Relaxed structures: Sc2InS

The outermost plane of S on both faces of a (11-20) film of Sc2InS was replaced by O, Se or Te. The film has 20 atoms in its cell. They relaxed, at the in-plane lattice that an earlier step gave it.

A (11-20) film of Sc2InS, about 9 Å thick (on the ordered crystal's own axes), relaxed in PBEsol:
20
Lattice="7.889 -0.0004 0 -1.5589 5.8712 0 0 0 20.0141" pbc="T T F"
S 0.097 5.232 6.27
Sc 2.698 1.579 6.713
Sc 6.977 3.011 6.724
In 5.373 0.54 7.016
S 0.89 2.307 8.235
Sc 1.712 4.646 8.202
Sc -1.447 5.844 8.219
In 4.519 3.474 8.27
In 5.441 0.208 10.007
Sc 2.623 1.674 10.007
Sc 7.082 2.919 10.007
S 0.117 5.228 10.007
In 4.519 3.474 11.745
S 0.89 2.307 11.779
Sc 1.712 4.646 11.812
Sc -1.447 5.844 11.795
In 5.373 0.54 12.998
Sc 2.698 1.579 13.301
Sc 6.977 3.011 13.29
S 0.097 5.232 13.744

A (11-20) film of Sc2InS, about 9 Å thick (on the ordered crystal's own axes), with O for the outermost S, relaxed in PBEsol:
20
Lattice="7.889 -0.0004 0 -1.5589 5.8712 0 0 0 20.474" pbc="T T F"
Sc 2.441 1.256 6.854
Sc -0.653 3.289 6.875
O 0.095 5.223 7.067
In 5.338 0.742 7.251
In 4.504 3.511 8.088
Sc 1.699 4.646 8.412
Sc -1.438 5.833 8.439
S 0.903 2.296 8.501
Sc 2.696 1.676 10.237
Sc 7.013 2.888 10.237
S 0.124 5.216 10.237
In 3.952 5.794 10.237
S 0.903 2.296 11.973
Sc -1.438 5.833 12.035
Sc 1.699 4.646 12.062
In 4.504 3.511 12.386
In 5.338 0.742 13.223
O 0.095 5.223 13.407
Sc 2.441 1.256 13.62
Sc -0.653 3.289 13.599

A (11-20) film of Sc2InS, about 9 Å thick (on the ordered crystal's own axes), with Se for the outermost S, relaxed in PBEsol:
20
Lattice="7.889 -0.0004 0 -1.5589 5.8712 0 0 0 20.474" pbc="T T F"
Se 0.092 5.233 6.308
Sc 2.775 1.635 6.978
Sc 6.901 2.957 6.973
In 5.397 0.445 7.213
S 0.887 2.313 8.437
Sc 1.707 4.656 8.445
Sc -1.444 5.848 8.455
In 4.516 3.493 8.591
In 5.419 0.292 10.237
Sc 2.597 1.68 10.237
Sc 7.107 2.928 10.237
S 0.114 5.234 10.237
In 4.516 3.493 11.883
S 0.887 2.313 12.037
Sc 1.707 4.656 12.029
Sc -1.444 5.848 12.019
In 5.397 0.445 13.261
Sc 2.775 1.635 13.496
Sc 6.901 2.957 13.501
Se 0.092 5.233 14.166

A (11-20) film of Sc2InS, about 9 Å thick (on the ordered crystal's own axes), with Te for the outermost S, relaxed in PBEsol:
20
Lattice="7.889 -0.0004 0 -1.5589 5.8712 0 0 0 20.474" pbc="T T F"
Te 0.085 5.239 6.006
Sc 2.843 1.732 6.993
Sc 6.841 2.867 6.982
In 5.399 0.345 7.179
S 0.89 2.319 8.421
Sc 1.7 4.666 8.456
Sc -1.443 5.852 8.451
In 4.52 3.521 8.654
In 5.409 0.348 10.237
Sc 2.583 1.688 10.237
Sc -0.76 2.933 10.237
S 0.108 5.244 10.237
In 4.52 3.521 11.82
Sc 1.7 4.666 12.018
Sc -1.443 5.852 12.023
S 0.89 2.319 12.053
In 5.399 0.345 13.295
Sc 2.843 1.732 13.481
Sc 6.841 2.867 13.492
Te 0.085 5.239 14.468
